Relaxed structures: HfZr2TiO8

One point defect at a time was put into HfZr2TiO8: O vacancy (4-fold site); Zr vacancy; Ti-on-Zr antisite. The perfect cell has 24 atoms. Its lattice was held, and the atoms relaxed.

HfZr2TiO8 (P-42m), relaxed in PBE (VASP):
{"group": "P-42m", "cell": {"a": 5.101, "c": 5.088}, "sites": [["Hf", "1b", 0.5, 0.5, 0.5], ["O", "4n", 0.212, 0.212, 0.2886], ["O", "4n", 0.2948, 0.2948, 0.7915], ["Ti", "1c", 0, 0, 0.5], ["Zr", "2e", 0, 0.5, 0]]}

A neutral O vacancy (4-fold site) in HfZr2TiO8 (P-42m), 24-atom cell, relaxed in PBE (VASP):
23
Lattice="0 5.101 5.101 0 -5.101 5.101 5.0885 -5.101 0" pbc="T T T"
Zr 5.086 -5.095 0.023
O 3.617 -3.64 1.071
O 1.466 -1.475 1.075
Hf 2.561 -5.104 2.548
Zr 5.073 -2.547 2.54
Zr 5.086 -7.629 2.556
O 4.055 -4.053 3.598
O 1.07 -0.992 3.6
O 3.617 -6.58 4.012
O 1.443 -3.632 4.019
O 3.624 -1.469 4.029
Ti 2.469 2.478 5.029
Zr 5.073 -5.111 5.104
Ti 2.548 -2.547 5.104
O 3.624 -3.623 6.183
O 1.487 -1.467 6.185
O 4.072 -6.114 6.638
O 4.038 -1.04 6.611
O 1.088 1.071 6.552
O 1.07 -4.051 6.66
Hf 2.565 -5.133 7.62
O 3.936 -4.025 8.728
O 1.088 -1.1 8.723

A neutral Zr vacancy in HfZr2TiO8 (P-42m), 24-atom cell, relaxed in PBE (VASP):
{"group": "F222", "cell": {"a": 10.177, "b": 10.202, "c": 10.202}, "sites": [["Hf", "8f", 0, 0.2478, 0], ["O", "16k", 0.093, 0.096, 0.8658], ["O", "16k", 0.1142, 0.1133, 0.3444], ["O", "16k", 0.127, 0.1289, 0.5956], ["O", "16k", 0.1508, 0.1519, 0.0966], ["Ti", "8g", 0, 0, 0.2583], ["Zr", "4c", 0.25, 0.25, 0.25], ["Zr", "8e", 0.2497, 0, 0]]}

A neutral Ti-on-Zr antisite in HfZr2TiO8 (P-42m), 24-atom cell, relaxed in PBE (VASP):
{"group": "F222", "cell": {"a": 10.177, "b": 10.202, "c": 10.202}, "sites": [["Hf", "8f", 0, 0.2481, 0], ["O", "16k", 0.0985, 0.0991, 0.8692], ["O", "16k", 0.1004, 0.1012, 0.3683], ["O", "16k", 0.1484, 0.1499, 0.1085], ["O", "16k", 0.1528, 0.1547, 0.6178], ["Ti", "4d", 0.25, 0.25, 0.75], ["Ti", "8g", 0, 0, 0.249], ["Zr", "4c", 0.25, 0.25, 0.25], ["Zr", "8e", 0.248, 0, 0]]}
